Computed properties of V2OSeI2 (P4mm)

This crystal was built from Cr2OSBr2 (Pmm2; itself made from CrSBr by substitution) by replacing S by Se, then replacing Br by I, then replacing Cr by Fe, then replacing Fe by V.

How was it computed?
VASP relaxed the cell in PBE, with PBE PAW potentials (O, V_sv, Se, I), a 520 eV cutoff, Gaussian smearing of 0.1 eV. A copy was also relaxed with the machine-learned potential SevenNet-0.

Computing times, on virtual CPUs of a shared server
Method | k-points | One run
PBE (VASP) | 9×9×4 | 2.7 min on 4 CPUs
SevenNet-0 | n/a | under 1 s on 1 CPU
One run is the wall time to compute the 6-atom cell from scratch, at fixed geometry with those k-points, plus any analysis of its bands, orbitals and charges, which differs between methods.

A machine-learned potential finds that this structure, once disturbed, distorts and gains at least 90 meV per atom. The density of states is a broadened average over interpolated bands, and can be 20% or more from the value at the Fermi level itself. PBE often misses the gap of magnetic compounds like this one. The formation energy's elemental references include the I2 molecule. The spins were started parallel, and another order may lie lower.

Where are the atoms?
The crystal is tetragonal (P4mm). Its primitive cell in JSON:
{"lattice_angstrom": [[3.9536, 0.0, 0.0], [0.0, 3.9536, 0.0], [0.0, 0.0, 9.4841]], "species": ["O", "Se", "V", "V", "I", "I"], "fractional": [[0.0, 0.0, 0.0798], [0.5, 0.5, 0.8987], [0.5, 0.0, 0.0716], [0.0, 0.5, 0.0716], [0.0, 0.0, 0.5876], [0.5, 0.5, 0.2908]]}

What does the calculation predict?
Property | Method and value
Formation energy (eV/atom) | PBE gives −0.926
Spin moment per atom (μB) | PBE gives 0.53
Volume per atom (Å³) | PBE gives 24.71, SevenNet-0 gives 27.83
Density of states at E_F (states/eV per atom) | PBE gives 0.88

It has no band gap in PBE, and the states at the Fermi level are mainly V d and I p.

What is known of its stability?
At 0 K, SevenNet-0 finds it unstable, with imaginary vibration at the zone centre (down to 326i cm⁻¹).